Relaxed structures: CoPtSi4

In CoPtSi4, one Co atom in 4 was replaced by Fe, Cu or Zn. All runs used one cell of 24 atoms, in which the atoms and the lattice relaxed.

CoPtSi4 (P4/mmm), relaxed in PBEsol (VASP):
{"group": "P4/mmm", "cell": {"a": 3.815, "c": 5.798}, "sites": [["Co", "1a", 0, 0, 0], ["Pt", "1d", 0.5, 0.5, 0.5], ["Si", "4i", 0, 0.5, 0.2261]]}

Fe substituting for Co in CoPtSi4 (P4/mmm), 1 in 4, relaxed in PBEsol (VASP):
{"group": "I4/mmm", "cell": {"a": 7.636, "c": 11.587}, "sites": [["Co", "2b", 0, 0, 0.5], ["Co", "4c", 0, 0.5, 0], ["Fe", "2a", 0, 0, 0], ["Pt", "8f", 0.25, 0.25, 0.25], ["Si", "16n", 0, 0.2487, 0.1119], ["Si", "16n", 0, 0.2509, 0.3871]]}

Cu substituting for Co in CoPtSi4 (P4/mmm), 1 in 4, relaxed in PBEsol (VASP):
{"group": "I4/mmm", "cell": {"a": 7.756, "c": 11.443}, "sites": [["Co", "2b", 0, 0, 0.5], ["Co", "4c", 0, 0.5, 0], ["Cu", "2a", 0, 0, 0], ["Pt", "8f", 0.25, 0.25, 0.25], ["Si", "16n", 0, 0.2475, 0.3865], ["Si", "16n", 0, 0.2595, 0.1175]]}

Zn substituting for Co in CoPtSi4 (P4/mmm), 1 in 4, relaxed in PBEsol (VASP):
{"group": "I4/mmm", "cell": {"a": 7.863, "c": 11.325}, "sites": [["Co", "2b", 0, 0, 0.5], ["Co", "4c", 0, 0.5, 0], ["Pt", "8f", 0.25, 0.25, 0.25], ["Si", "16n", 0, 0.2464, 0.3863], ["Si", "16n", 0, 0.2664, 0.1199], ["Zn", "2a", 0, 0, 0]]}
